Relaxed structures: V3Ni

In V3Ni, every V atom was replaced by Nb or Ta. Each began in the structure of V3Ni, and the atoms and the lattice relaxed within its symmetry.

Nb3Ni (Pm-3n), relaxed in LDA (VASP):
{"group": "Pm-3n", "cell": {"a": 4.995}, "sites": [["Nb", "6c", 0, 0.5, 0.25], ["Ni", "2a", 0, 0, 0]]}

Ta3Ni (Pm-3n), relaxed in LDA (VASP):
{"group": "Pm-3n", "cell": {"a": 5.005}, "sites": [["Ni", "2a", 0, 0, 0], ["Ta", "6c", 0, 0.5, 0.25]]}

Ta3Ni (Pm-3n), held on the lattice of V3Ni, spin-polarized, relaxed in r2SCAN (our DFT code):
{"group": "Pm-3n", "cell": {"a": 4.635}, "sites": [["Ni", "2a", 0, 0, 0], ["Ta", "6c", 0, 0.5, 0.25]]}

Ta3Ni (Pm-3n), held on the lattice of V3Ni, spin-polarized, relaxed in PBEsol (our DFT code):
{"group": "Pm-3n", "cell": {"a": 4.609}, "sites": [["Ni", "2a", 0, 0, 0], ["Ta", "6c", 0, 0.5, 0.25]]}

Ta3Ni (Pm-3n), held on the lattice of V3Ni, spin-polarized, relaxed in LDA (VASP):
{"group": "Pm-3n", "cell": {"a": 4.567}, "sites": [["Ni", "2a", 0, 0, 0], ["Ta", "6c", 0, 0.5, 0.25]]}

Ta3Ni (Pm-3n), held on the lattice of V3Ni, spin-polarized, relaxed in r2SCAN+rVV10 (our DFT code):
{"group": "Pm-3n", "cell": {"a": 4.623}, "sites": [["Ni", "2a", 0, 0, 0], ["Ta", "6c", 0, 0.5, 0.25]]}
